Crystal record: Fe4Ir2GaSi (P-4m2)

Fe4Ir2GaSi was modelled from Fe4Ir2GaGe (P-4m2) by replacing Ge by Si.

The geometry is from r2SCAN (our DFT code, 500 eV cutoff) under symmetry constraints. Values from the hybrid HSE06 (our DFT code) and PBEsol (our DFT code) follow a separate relaxation.

Computing times, on virtual CPUs of a shared AMD EPYC server
Method | k-points | One run
r2SCAN (our DFT code) | 9×9×7 | 2.5 min on 1 CPU
PBEsol (our DFT code) | 9×9×7 | 2 min on 1 CPU
LAK (VASP) | 9×9×7 | not given
MVS (VASP) | 9×9×7 | not given
HSEsol (our DFT code) | 7×7×6 | 84 s on 8 CPUs
HSE06 (our DFT code) | 7×7×6 | 84 s on 8 CPUs
PBEsol+DMFT (w2dynamics) | 10×10×8 | not given
One run is the wall time to compute the 8-atom cell from scratch, at fixed geometry with those k-points, plus any analysis of its bands, orbitals and charges, which differs between methods. DMFT's k-points and times are for primitive cells, which can have fewer atoms, and one run covers its bands and all the iterations of its loop.

r2SCAN tends to overstate a metal's moments. HSE06 tends to make a metal's bands too wide and its moments too large, so a GGA is often nearer to measurement. Bulk Fe4Ir2GaSi was computed with parallel spins. At its relaxed geometry under PBEsol, the lower of two antiparallel starts ends about 90 meV per magnetic atom higher, and no other order was tried.

The crystal is tetragonal (P-4m2). Its primitive cell in JSON:
{"lattice_angstrom": [[4.1368, 0.0, 0.0], [0.0, 4.1368, 0.0], [0.0, 0.0, 5.882]], "species": ["Fe", "Fe", "Fe", "Fe", "Ga", "Si", "Ir", "Ir"], "fractional": [[0.0, 0.0, 0.0], [0.5, 0.5, 0.5], [0.0, 0.5, 0.2545], [0.5, 0.0, 0.7455], [0.5, 0.5, 0.0], [0.0, 0.0, 0.5], [0.0, 0.5, 0.7393], [0.5, 0.0, 0.2607]]}

Property | Method and value
Formation energy (eV/atom) | r2SCAN gives −0.316, HSE06 gives −0.417, PBEsol gives −0.288
Spin moment per atom (μB) | r2SCAN gives 1.37, HSE06 gives 1.61, PBEsol gives 1.18
Volume per atom (Å³) | r2SCAN gives 12.58, HSE06 gives 13.07, PBEsol gives 12.19
Bulk modulus (GPa) | r2SCAN gives 209, PBEsol gives 240

It has no band gap in r2SCAN, and the states at the Fermi level are mainly Fe d and Ir d. It has none in HSEsol or HSE06 either. Dynamical mean-field theory (PBEsol+DMFT in w2dynamics; U = 6.6 eV and J = 0.82 eV on Fe d) describes the paramagnet at 600 K. Such results depend on U and J. The paramagnet is a bad metal, in which d electrons of Fe scatter too strongly to form quasiparticles, so it has no mass enhancement. It has unscreened d moments of up to 2.6 μB.

At 0 K, PBEsol finds no imaginary vibration at the zone centre.